Relaxed structures: W2C

The amount of P in W2C was varied, by putting it in place of one C atom in cells of 24 and 12 atoms. In each cell the atoms and the lattice relaxed.

W2C (Pbcn), relaxed in r2SCAN+rVV10+SOC (our DFT code):
{"group": "Pbcn", "cell": {"a": 4.71, "b": 6.064, "c": 5.191}, "sites": [["C", "4c", 0, 0.3788, 0.75], ["W", "8d", 0.2441, 0.1235, 0.5815]]}

W2C (Pbcn), relaxed in HSE06 (our DFT code):
{"group": "Pbcn", "cell": {"a": 4.696, "b": 6.062, "c": 5.189}, "sites": [["C", "4c", 0, 0.3792, 0.75], ["W", "8d", 0.2457, 0.1243, 0.5812]]}

W2C (Pbcn), relaxed in HISS+SOC (our DFT code):
{"group": "Pbcn", "cell": {"a": 4.676, "b": 6.05, "c": 5.167}, "sites": [["C", "4c", 0, 0.3795, 0.75], ["W", "8d", 0.2466, 0.1251, 0.5817]]}

W2C (Pbcn), relaxed in optB88-vdW (CP2K):
{"group": "Pbcn", "cell": {"a": 4.739, "b": 6.095, "c": 5.223}, "sites": [["C", "4c", 0, 0.3785, 0.75], ["W", "8d", 0.2432, 0.1229, 0.5813]]}

P substituting for C in W2C (Pbcn), 12.5% P, relaxed in r2SCAN (our DFT code):
24
Lattice="-4.7447 0 -5.312 4.7635 0 -5.3291 4.7541 -6.1227 -0.0085" pbc="T T T"
W 3.526 -3.752 -8.604
W -1.13 -0.725 -8.424
W 5.928 -5.509 -7.67
W 1.225 -2.319 -7.541
C 0.012 -3.82 -6.651
P 4.766 -3.78 -6.659
C 2.392 -0.748 -6.659
C -2.368 -0.748 -6.643
W 8.381 -5.403 -5.769
W -1.201 -2.319 -5.76
W 3.604 -5.509 -5.649
W 3.399 -2.266 -5.592
W 1.233 -3.819 -4.912
W -3.602 -0.74 -4.88
W 1.154 -0.725 -4.877
W 6.006 -3.752 -4.714
C 2.384 -5.383 -3.995
C 7.138 -5.371 -4.003
C 0.029 -2.278 -4.037
C 4.739 -2.278 -3.952
W 3.535 -3.819 -3.077
W -1.138 -0.74 -3.092
W 1.369 -2.266 -2.397
W 5.895 -5.403 -2.237

P substituting for C in W2C (Pbcn), 12.5% P, relaxed in PBEsol (our DFT code):
24
Lattice="-4.7407 0 -5.2848 4.7538 0 -5.2967 4.7472 -6.0931 -0.0059" pbc="T T T"
W 3.516 -3.748 -8.549
W -1.131 -0.722 -8.371
W 5.925 -5.473 -7.613
W 1.219 -2.306 -7.5
C 0.008 -3.804 -6.613
P 4.755 -3.753 -6.619
C -2.367 -0.748 -6.609
C 2.383 -0.748 -6.618
W 8.358 -5.368 -5.733
W -1.203 -2.306 -5.727
W 3.586 -5.473 -5.626
W 3.407 -2.238 -5.558
W 1.225 -3.803 -4.883
W -3.591 -0.747 -4.858
W 1.147 -0.722 -4.856
W 5.995 -3.748 -4.69
C 2.379 -5.357 -3.971
C 7.126 -5.355 -3.977
C 0.022 -2.271 -4.017
C 4.735 -2.271 -3.925
W 3.532 -3.803 -3.059
W -1.146 -0.747 -3.072
W 1.35 -2.238 -2.384
W 5.894 -5.368 -2.22

P substituting for C in W2C (Pbcn), 12.5% P, relaxed in r2SCAN+rVV10+SOC (our DFT code):
24
Lattice="-4.7379 0 -5.2967 4.7548 0 -5.312 4.7464 -6.1071 -0.0077" pbc="T T T"
W 3.52 -3.748 -8.577
W -1.129 -0.724 -8.398
W 5.918 -5.491 -7.643
W 1.222 -2.313 -7.517
C 0.011 -3.81 -6.63
P 4.757 -3.766 -6.638
C -2.365 -0.746 -6.624
C 2.386 -0.746 -6.637
W 8.363 -5.385 -5.752
W -1.201 -2.313 -5.744
W 3.596 -5.491 -5.634
W 3.396 -2.255 -5.575
W 1.228 -3.812 -4.895
W -3.594 -0.743 -4.865
W 1.15 -0.724 -4.862
W 5.994 -3.748 -4.699
C 2.38 -5.368 -3.982
C 7.126 -5.36 -3.99
C 0.027 -2.273 -4.025
C 4.732 -2.273 -3.939
W 3.531 -3.812 -3.069
W -1.14 -0.743 -3.084
W 1.363 -2.255 -2.389
W 5.888 -5.385 -2.227

P substituting for C in W2C (Pbcn), 12.5% P, relaxed in HSE06 (our DFT code):
24
Lattice="-4.7195 0 -5.2913 4.7449 0 -5.3142 4.7322 -6.1043 -0.0114" pbc="T T T"
W 3.522 -3.744 -8.585
W -1.126 -0.727 -8.396
W 5.91 -5.486 -7.655
W 1.212 -2.307 -7.518
C 0.016 -3.808 -6.628
P 4.748 -3.771 -6.64
C -2.348 -0.744 -6.616
C 2.38 -0.744 -6.641
W 8.339 -5.382 -5.757
W -1.181 -2.307 -5.739
W 3.586 -5.486 -5.624
W 3.391 -2.255 -5.582
W 1.226 -3.812 -4.895
W -3.579 -0.746 -4.863
W 1.158 -0.727 -4.861
W 5.974 -3.744 -4.695
C 2.376 -5.372 -3.983
C 7.108 -5.353 -3.994
C 0.039 -2.272 -4.022
C 4.713 -2.272 -3.943
W 3.525 -3.812 -3.071
W -1.134 -0.746 -3.08
W 1.36 -2.255 -2.384
W 5.877 -5.382 -2.231

P substituting for C in W2C (Pbcn), 12.5% P, relaxed in optB88-vdW (CP2K):
24
Lattice="-4.7679 0 -5.3345 4.7846 0 -5.3496 4.7762 -6.1424 -0.0075" pbc="T T T"
W 3.541 -3.764 -8.647
W -1.132 -0.721 -8.461
W 5.951 -5.536 -7.701
W 1.237 -2.331 -7.571
C 0.01 -3.834 -6.678
P 4.787 -3.792 -6.685
C -2.379 -0.753 -6.672
C 2.4 -0.753 -6.683
W 8.42 -5.421 -5.793
W -1.216 -2.331 -5.784
W 3.622 -5.536 -5.669
W 3.411 -2.267 -5.612
W 1.244 -3.827 -4.934
W -3.623 -0.744 -4.901
W 1.153 -0.721 -4.895
W 6.033 -3.764 -4.724
C 0.03 -2.284 -4.057
C 2.394 -5.397 -4.01
C 7.171 -5.388 -4.018
C 4.759 -2.284 -3.964
W 3.544 -3.827 -3.087
W -1.141 -0.744 -3.105
W 1.378 -2.267 -2.408
W 5.921 -5.421 -2.243

P substituting for C in W2C (Pbcn), 25% P, relaxed in r2SCAN (our DFT code):
12
Lattice="-4.7589 0 0.0128 0.0145 0 -5.4379 0 -6.2306 0" pbc="T T T"
W -3.609 -0.731 -4.967
W -3.5 -3.78 -4.804
C -2.369 -5.429 -4.072
C 0.011 -2.256 -4.078
W -1.237 -3.78 -3.34
W -1.128 -0.731 -3.177
W -3.642 -5.688 -2.426
W -3.428 -2.308 -2.356
P 0.004 -3.948 -1.359
C -2.376 -0.738 -1.353
W -1.324 -2.308 -0.35
W -1.109 -5.688 -0.28

P substituting for C in W2C (Pbcn), 25% P, relaxed in PBEsol (our DFT code):
12
Lattice="-4.7466 0 0.0082 0.0093 0 -5.401 0 -6.2043 0" pbc="T T T"
W -3.6 -0.733 -4.938
W -3.493 -3.79 -4.778
C 0.007 -2.259 -4.051
C -2.366 -5.427 -4.047
W -1.24 -3.79 -3.315
W -1.133 -0.733 -3.155
W -3.609 -5.638 -2.383
W -3.432 -2.28 -2.361
P 0.002 -3.903 -1.35
C -2.371 -0.753 -1.346
W -1.133 -5.638 -0.309
W -1.31 -2.28 -0.332

P substituting for C in W2C (Pbcn), 25% P, relaxed in r2SCAN+rVV10+SOC (our DFT code):
12
Lattice="-4.746 0 0.0116 0.0131 0 -5.4206 0 -6.2211 0" pbc="T T T"
W -3.598 -0.734 -4.952
W -3.491 -3.779 -4.792
C -2.363 -5.423 -4.06
C 0.01 -2.256 -4.065
W -1.235 -3.779 -3.327
W -1.129 -0.734 -3.168
W -3.628 -5.673 -2.414
W -3.425 -2.299 -2.349
P 0.003 -3.94 -1.355
C -2.37 -0.738 -1.349
W -1.111 -5.673 -0.284
W -1.314 -2.299 -0.35

P substituting for C in W2C (Pbcn), 25% P, relaxed in HSE06 (our DFT code):
12
Lattice="-4.7401 0 0.0181 0.0205 0 -5.4308 0 -6.1934 0" pbc="T T T"
W -3.589 -0.724 -4.953
W -3.486 -3.764 -4.791
C -2.355 -5.397 -4.064
C 0.015 -2.238 -4.073
W -1.224 -3.764 -3.337
W -1.12 -0.724 -3.175
W -3.611 -5.641 -2.414
W -3.404 -2.304 -2.362
P 0.005 -3.915 -1.358
C -2.365 -0.744 -1.349
W -1.119 -5.641 -0.283
W -1.325 -2.304 -0.335

P substituting for C in W2C (Pbcn), 25% P, relaxed in HISS+SOC (our DFT code):
12
Lattice="-4.7171 0 0.0202 0.0229 0 -5.4167 0 -6.1767 0" pbc="T T T"
W -3.567 -0.725 -4.937
W -3.468 -3.749 -4.778
C -2.341 -5.378 -4.052
C 0.017 -2.232 -4.063
W -1.214 -3.749 -3.327
W -1.115 -0.725 -3.168
W -3.591 -5.626 -2.414
W -3.393 -2.298 -2.348
P 0.006 -3.917 -1.354
C -2.353 -0.738 -1.344
W -1.115 -5.626 -0.274
W -1.313 -2.298 -0.34

P substituting for C in W2C (Pbcn), 25% P, relaxed in optB88-vdW (CP2K):
12
Lattice="-4.7779 0 0.009 0.0101 0 -5.4588 0 -6.2588 0" pbc="T T T"
W -3.631 -0.733 -4.989
W -3.514 -3.809 -4.822
C -2.381 -5.465 -4.09
C 0.008 -2.271 -4.094
W -1.249 -3.809 -3.357
W -1.131 -0.733 -3.19
W -3.649 -5.709 -2.425
W -3.441 -2.307 -2.378
P 0.003 -3.95 -1.365
C -2.386 -0.75 -1.36
W -1.124 -5.709 -0.295
W -1.332 -2.307 -0.343
